Relaxed structures: CoNiCu4

Films of CoNiCu4 with (010) faces were cut to different thicknesses. Each has the bulk's composition, and bare surfaces. Indices refer to the conventional cell of the ordered crystal (Cm). The in-plane lattice was held at the bulk's, and all atoms relaxed.

CoNiCu4 (Cm), spin-polarized, relaxed in r2SCAN:
{"group": "Cm", "cell": {"a": 9.439, "b": 2.47, "c": 5.974, "beta": 104.58}, "sites": [["Co", "2a", 0.4719, 0, 0.1825], ["Cu", "2a", 0.1346, 0, 0.526], ["Cu", "2a", 0.199, 0, 0.1437], ["Cu", "2a", 0.3012, 0.5, 0.8543], ["Cu", "2a", 0.3654, 0.5, 0.4781], ["Ni", "2a", 0.028, 0.5, 0.8154]]}

The (010) surface of CoNiCu4 (Cm), 3.7 Å film, spin-polarized, relaxed in PBEsol:
18
Lattice="5.9479 0 0 -2.4477 9.0232 0 0 0 15.4599" pbc="T T F"
Cu 4.386 2.746 6.527
Cu 1.96 3.317 6.529
Cu 1.555 5.723 6.534
Cu -0.886 6.27 6.518
Ni -1.319 8.748 6.619
Co 4.809 0.275 6.676
Cu 2.754 1.241 7.73
Cu 0.406 1.875 7.73
Ni -0.047 4.291 7.73
Co 3.56 4.73 7.73
Cu 3.12 7.153 7.73
Cu 0.7 7.762 7.73
Co 4.809 0.275 8.784
Ni -1.319 8.748 8.841
Cu 4.386 2.746 8.933
Cu 1.96 3.317 8.931
Cu 1.555 5.723 8.926
Cu -0.886 6.27 8.942

The (010) surface of CoNiCu4 (Cm), 3.7 Å film, spin-polarized, relaxed in r2SCAN:
18
Lattice="5.9744 0.0273 0 -2.4172 9.1246 0 0 0 15.4599" pbc="T T F"
Cu 4.406 2.798 6.526
Cu 1.961 3.342 6.531
Cu 1.575 5.783 6.542
Cu -0.842 6.367 6.527
Co 4.82 0.312 6.591
Ni -1.25 8.852 6.618
Cu 2.787 1.259 7.73
Cu 0.402 1.87 7.73
Ni -0.028 4.33 7.73
Co 3.589 4.831 7.73
Cu 3.163 7.297 7.73
Cu 0.763 7.871 7.73
Ni -1.25 8.852 8.842
Co 4.82 0.312 8.868
Cu 4.406 2.798 8.933
Cu 1.961 3.342 8.929
Cu 1.575 5.783 8.918
Cu -0.842 6.367 8.933

The (010) surface of CoNiCu4 (Cm), 4.9 Å film, spin-polarized, relaxed in PBEsol:
24
Lattice="5.9479 0 0 -2.4477 9.0232 0 0 0 16.6899" pbc="T T F"
Cu -0.877 6.265 6.539
Cu 4.385 2.757 6.552
Cu 1.973 3.341 6.604
Cu 1.543 5.708 6.613
Ni -1.338 8.725 6.646
Co 4.822 0.273 6.712
Cu 2.757 1.23 7.598
Cu 0.701 7.788 7.613
Cu 0.398 1.848 7.675
Ni -0.051 4.288 7.721
Cu 3.121 7.168 7.688
Co 3.568 4.748 7.782
Co 4.791 0.236 8.908
Cu 4.345 2.656 9.001
Cu -0.826 6.36 9.015
Ni -1.275 8.8 8.969
Cu 1.924 3.276 9.077
Cu 1.533 5.741 9.092
Ni -0.114 4.214 10.044
Co 3.598 4.784 9.978
Cu 2.767 1.197 10.077
Cu 3.161 7.269 10.138
Cu 0.749 7.853 10.085
Cu 0.347 1.754 10.151

The (010) surface of CoNiCu4 (Cm), 4.9 Å film, spin-polarized, relaxed in r2SCAN:
24
Lattice="5.9744 0.0273 0 -2.4172 9.1246 0 0 0 16.6899" pbc="T T F"
Cu -0.834 6.352 6.543
Co 4.831 0.316 6.631
Cu 4.39 2.81 6.559
Cu 1.969 3.373 6.571
Cu 1.575 5.774 6.594
Ni -1.256 8.829 6.651
Cu 2.782 1.259 7.625
Cu 0.755 7.876 7.631
Cu 0.399 1.861 7.663
Ni -0.037 4.331 7.709
Co 3.593 4.83 7.743
Cu 3.176 7.3 7.66
Co 4.802 0.268 8.947
Cu 4.385 2.738 9.03
Cu -0.809 6.423 9.027
Ni -1.246 8.893 8.981
Cu 1.964 3.313 9.059
Cu 1.573 5.821 9.065
Ni -0.047 4.266 10.039
Cu 2.784 1.212 10.096
Cu 0.375 1.79 10.147
Co 3.622 4.878 10.059
Cu 3.181 7.373 10.131
Cu 0.76 7.935 10.119

The (010) surface of CoNiCu4 (Cm), 6.1 Å film, spin-polarized, relaxed in PBEsol:
30
Lattice="5.9479 0 0 -2.4477 9.0232 0 0 0 17.9198" pbc="T T F"
Cu 4.367 2.753 6.544
Cu -0.87 6.274 6.531
Cu 1.965 3.331 6.554
Cu 1.552 5.713 6.552
Ni -1.323 8.734 6.64
Co 4.82 0.279 6.705
Cu 2.769 1.227 7.665
Cu 0.396 1.835 7.678
Ni -0.057 4.279 7.708
Cu 3.119 7.184 7.687
Cu 0.705 7.791 7.667
Co 3.563 4.75 7.786
Co 4.772 0.214 8.96
Cu 4.382 2.696 8.96
Cu 1.921 3.281 8.96
Cu 1.544 5.741 8.96
Cu -0.863 6.314 8.96
Ni -1.264 8.802 8.96
Co 3.563 4.75 10.134
Cu 0.396 1.835 10.242
Ni -0.057 4.279 10.212
Cu 3.119 7.184 10.233
Cu 2.769 1.227 10.254
Cu 0.705 7.791 10.252
Co 4.82 0.279 11.215
Ni -1.323 8.734 11.279
Cu 4.367 2.753 11.376
Cu 1.965 3.331 11.366
Cu 1.552 5.713 11.368
Cu -0.87 6.274 11.389

The (010) surface of CoNiCu4 (Cm), 6.1 Å film, spin-polarized, relaxed in r2SCAN:
30
Lattice="5.9744 0.0273 0 -2.4172 9.1246 0 0 0 17.9198" pbc="T T F"
Cu 4.382 2.799 6.539
Cu 1.964 3.372 6.543
Cu -0.83 6.364 6.526
Co 4.836 0.303 6.628
Cu 1.579 5.775 6.556
Ni -1.248 8.832 6.641
Cu 2.787 1.257 7.667
Cu 0.398 1.846 7.677
Ni -0.049 4.33 7.706
Cu 3.176 7.303 7.677
Cu 0.755 7.884 7.662
Co 3.604 4.834 7.754
Co 4.778 0.245 8.96
Cu 4.406 2.769 8.96
Cu 1.932 3.33 8.96
Cu 1.583 5.829 8.96
Cu -0.826 6.396 8.96
Ni -1.223 8.907 8.96
Cu 0.398 1.846 10.243
Ni -0.049 4.33 10.214
Co 3.604 4.834 10.166
Cu 3.176 7.303 10.243
Cu 2.787 1.257 10.253
Cu 0.755 7.884 10.257
Co 4.836 0.303 11.292
Ni -1.248 8.832 11.279
Cu 4.382 2.799 11.381
Cu 1.964 3.372 11.377
Cu 1.579 5.775 11.363
Cu -0.83 6.364 11.394

The (010) surface of CoNiCu4 (Cm), 7.4 Å film, spin-polarized, relaxed in PBEsol:
36
Lattice="5.9479 0 0 -2.4477 9.0232 0 0 0 19.1498" pbc="T T F"
Cu -0.879 6.258 6.538
Cu 4.373 2.767 6.558
Cu 1.969 3.338 6.58
Cu 1.546 5.709 6.579
Ni -1.327 8.732 6.633
Co 4.821 0.279 6.707
Cu 2.765 1.23 7.641
Cu 0.702 7.784 7.646
Cu 0.401 1.841 7.681
Ni -0.05 4.277 7.726
Cu 3.117 7.182 7.686
Co 3.559 4.757 7.794
Co 4.774 0.232 8.94
Ni -1.267 8.781 8.948
Cu 4.371 2.722 8.975
Cu 1.928 3.295 9.004
Cu 1.558 5.736 9.006
Cu -0.859 6.291 8.974
Cu 2.782 1.224 10.143
Cu 0.704 7.806 10.145
Cu 0.365 1.78 10.176
Ni -0.044 4.269 10.202
Co 3.55 4.744 10.21
Cu 3.147 7.233 10.174
Co 4.783 0.245 11.356
Ni -1.273 8.789 11.424
Cu 4.341 2.67 11.464
Cu 1.926 3.273 11.503
Cu 1.541 5.741 11.509
Cu -0.823 6.352 11.469
Co 3.597 4.79 12.443
Ni -0.104 4.22 12.517
Cu 2.77 1.197 12.571
Cu 0.345 1.747 12.612
Cu 3.149 7.278 12.591
Cu 0.745 7.849 12.57

The (010) surface of CoNiCu4 (Cm), 7.4 Å film, spin-polarized, relaxed in r2SCAN (doubtful):
36
Lattice="5.9744 0.0273 0 -2.4172 9.1246 0 0 0 19.1498" pbc="T T F"
Cu 4.401 2.814 6.518
Cu -0.833 6.355 6.513
Co 4.825 0.315 6.608
Cu 1.994 3.379 6.567
Cu 1.57 5.781 6.574
Ni -1.259 8.827 6.642
Cu 2.785 1.255 7.635
Cu 0.749 7.885 7.641
Cu 0.405 1.855 7.656
Ni -0.033 4.315 7.684
Cu 3.161 7.299 7.663
Co 3.614 4.839 7.789
Co 4.801 0.262 8.942
Cu 4.401 2.771 8.968
Cu 1.927 3.33 8.995
Cu 1.581 5.813 9.001
Cu -0.832 6.378 8.961
Ni -1.243 8.896 8.955
Cu 2.79 1.25 10.149
Cu 0.377 1.816 10.189
Ni -0.034 4.334 10.195
Co 3.592 4.824 10.207
Cu 3.193 7.333 10.182
Cu 0.718 7.892 10.154
Co 4.822 0.277 11.36
Cu 4.369 2.737 11.487
Cu 1.957 3.323 11.509
Cu 1.576 5.817 11.515
Cu -0.803 6.417 11.494
Ni -1.242 8.877 11.466
Ni -0.05 4.264 12.507
Co 3.617 4.877 12.541
Cu 2.778 1.219 12.576
Cu 0.376 1.792 12.636
Cu 3.193 7.376 12.632
Cu 0.786 7.941 12.583
